Trigonal In3PSb2 from first principles

The starting structure is that of InSb (Fm-3m), with 1/3 of the Sb replaced by P in one ordered arrangement.

Method
Structure relaxed by PBEsol in our DFT code. Also run on that structure: the hybrid HSE06 (our DFT code) and the hybrid HISS (our DFT code). Relaxed separately: the machine-learned potential PET-MAD-S 1.6.

Computing times, on virtual CPUs of a shared AMD EPYC server
Method | k-points | One run
PBEsol (our DFT code) | 11×11×4 | 32 s on 1 CPU
MS-B86bl (VASP) | 11×11×4 | not given
r2SCAN (VASP) | 11×11×4 | not given
HSE06 (our DFT code) | 10×10×4 | 44 s on 8 CPUs
HISS (our DFT code) | 10×10×4 | 42 s on 8 CPUs
PET-MAD-S 1.6 | n/a | under 1 s on 1 CPU
One run is the wall time to compute the 6-atom cell from scratch, at fixed geometry with those k-points, plus any analysis of its bands, orbitals and charges, which differs between methods.

PBEsol: This metal's shear constants change too much with the k-mesh or smearing to give. The formation energy's elemental references include orthorhombic P. HSE06 tends to make a metal's bands too wide and its moments too large, so a GGA is often nearer to measurement. HISS tends to make a metal's bands too wide and its moments too large, so a GGA is often nearer to measurement. HISS is a doubly range-separated hybrid on PBE, with exact exchange only at middle range. The density of states is a broadened average over interpolated bands, and can be 20% or more from the value at the Fermi level itself.

Structure
Trigonal, P-3m1 (No. 164), with a = 4.005 Å, c = 10.806 Å
P 1b (0, 0, 1/2)
In 1a (0, 0, 0), 2d (2/3, 1/3, 0.3629)
Sb 2d (1/3, 2/3, 0.1740)

Properties
Property | Method and value
Formation energy (eV/atom) | PBEsol gives 0.002, PET-MAD-S 1.6 gives −0.045
Volume per atom (Å³) | PBEsol gives 25.02, PET-MAD-S 1.6 gives 25.56
Bulk modulus (GPa) | PBEsol gives 62, PET-MAD-S 1.6 gives 58
Density of states at E_F (states/eV per atom) | PBEsol gives 0.45, HSE06 gives 0.38, HISS gives 0.37
Highest phonon at Γ (cm⁻¹) | PBEsol gives 178, PET-MAD-S 1.6 gives 181

It has no band gap in PBEsol. It has none in HSE06 or HISS either. With 15×15×5 k-points in place of 11×11×4, PBEsol gives a density of states at E_F of 0.49 states/eV per atom.

Stability
At 0 K, PBEsol finds no imaginary vibration at the zone centre.